Relaxed structures: Cd3ZnS2Te2

In Cd3ZnS2Te2, every Cd atom was replaced by Mg, Mn or Pb. Each began in the structure of Cd3ZnS2Te2, and the atoms and the lattice relaxed within its symmetry.

Mg3ZnS2Te2 (R3m), relaxed in PBEsol:
{"group": "R3m", "cell": {"a": 4.207, "c": 41.363}, "sites": [["Mg", "3a", 0, 0, 0.2472], ["Mg", "3a", 0, 0, 0.5053], ["Mg", "3a", 0, 0, 0.7427], ["S", "3a", 0, 0, 0.0607], ["S", "3a", 0, 0, 0.5646], ["Te", "3a", 0, 0, 0.3149], ["Te", "3a", 0, 0, 0.8101], ["Zn", "3a", 0, 0, 0.0045]]}

Mg3ZnS2Te2 (R3m), relaxed in r2SCAN:
{"group": "R3m", "cell": {"a": 4.226, "c": 41.554}, "sites": [["Mg", "3a", 0, 0, 0.2472], ["Mg", "3a", 0, 0, 0.5052], ["Mg", "3a", 0, 0, 0.743], ["S", "3a", 0, 0, 0.0608], ["S", "3a", 0, 0, 0.5643], ["Te", "3a", 0, 0, 0.3147], ["Te", "3a", 0, 0, 0.8104], ["Zn", "3a", 0, 0, 0.0046]]}

Mn3ZnS2Te2 (R3m), spin-polarized, not the ground state, relaxed in PBEsol:
{"group": "R3m", "cell": {"a": 4.101, "c": 40.511}, "sites": [["Mn", "3a", 0, 0, 0.2572], ["Mn", "3a", 0, 0, 0.4934], ["Mn", "3a", 0, 0, 0.7541], ["S", "3a", 0, 0, 0.4353], ["S", "3a", 0, 0, 0.9379], ["Te", "3a", 0, 0, 0.1897], ["Te", "3a", 0, 0, 0.6872], ["Zn", "3a", 0, 0, 0.9952]]}

Mn3ZnS2Te2 (R3m), spin-polarized, not the ground state, relaxed in r2SCAN:
{"group": "R3m", "cell": {"a": 4.196, "c": 41.175}, "sites": [["Mn", "3a", 0, 0, 0.2469], ["Mn", "3a", 0, 0, 0.5057], ["Mn", "3a", 0, 0, 0.7429], ["S", "3a", 0, 0, 0.0612], ["S", "3a", 0, 0, 0.5646], ["Te", "3a", 0, 0, 0.314], ["Te", "3a", 0, 0, 0.8102], ["Zn", "3a", 0, 0, 0.0045]]}

Pb3ZnS2Te2 (R3m), unstable to distortion according to a learned potential, relaxed in PBEsol:
{"group": "R3m", "cell": {"a": 4.309, "c": 51.477}, "sites": [["Pb", "3a", 0, 0, 0.2591], ["Pb", "3a", 0, 0, 0.4944], ["Pb", "3a", 0, 0, 0.7442], ["S", "3a", 0, 0, 0.4349], ["S", "3a", 0, 0, 0.9492], ["Te", "3a", 0, 0, 0.1945], ["Te", "3a", 0, 0, 0.6782], ["Zn", "3a", 0, 0, 0.9955]]}

Pb3ZnS2Te2 (R3m), unstable to distortion according to a learned potential, relaxed in r2SCAN:
{"group": "R3m", "cell": {"a": 4.331, "c": 52.733}, "sites": [["Pb", "3a", 0, 0, 0.2558], ["Pb", "3a", 0, 0, 0.5051], ["Pb", "3a", 0, 0, 0.7404], ["S", "3a", 0, 0, 0.0506], ["S", "3a", 0, 0, 0.5655], ["Te", "3a", 0, 0, 0.3224], ["Te", "3a", 0, 0, 0.8057], ["Zn", "3a", 0, 0, 0.0046]]}

Mn3ZnS2Te2 (R3m), held on the lattice of Cd3ZnS2Te2, spin-polarized, relaxed in HSE06:
{"group": "R3m", "cell": {"a": 4.324, "c": 42.46}, "sites": [["Mn", "3a", 0, 0, 0.2472], ["Mn", "3a", 0, 0, 0.5051], ["Mn", "3a", 0, 0, 0.7435], ["S", "3a", 0, 0, 0.0608], ["S", "3a", 0, 0, 0.5639], ["Te", "3a", 0, 0, 0.3144], ["Te", "3a", 0, 0, 0.8107], ["Zn", "3a", 0, 0, 0.0044]]}

Mn3ZnS2Te2 (R3m), held on the lattice of Cd3ZnS2Te2, spin-polarized, relaxed in PBEsol:
{"group": "R3m", "cell": {"a": 4.274, "c": 41.995}, "sites": [["Mn", "3a", 0, 0, 0.2568], ["Mn", "3a", 0, 0, 0.4941], ["Mn", "3a", 0, 0, 0.7534], ["S", "3a", 0, 0, 0.436], ["S", "3a", 0, 0, 0.9387], ["Te", "3a", 0, 0, 0.1891], ["Te", "3a", 0, 0, 0.6864], ["Zn", "3a", 0, 0, 0.9955]]}

Mn3ZnS2Te2 (R3m), held on the lattice of Cd3ZnS2Te2, spin-polarized, relaxed in r2SCAN:
{"group": "R3m", "cell": {"a": 4.315, "c": 42.357}, "sites": [["Mn", "3a", 0, 0, 0.2471], ["Mn", "3a", 0, 0, 0.5053], ["Mn", "3a", 0, 0, 0.7434], ["S", "3a", 0, 0, 0.0607], ["S", "3a", 0, 0, 0.564], ["Te", "3a", 0, 0, 0.3143], ["Te", "3a", 0, 0, 0.8107], ["Zn", "3a", 0, 0, 0.0044]]}
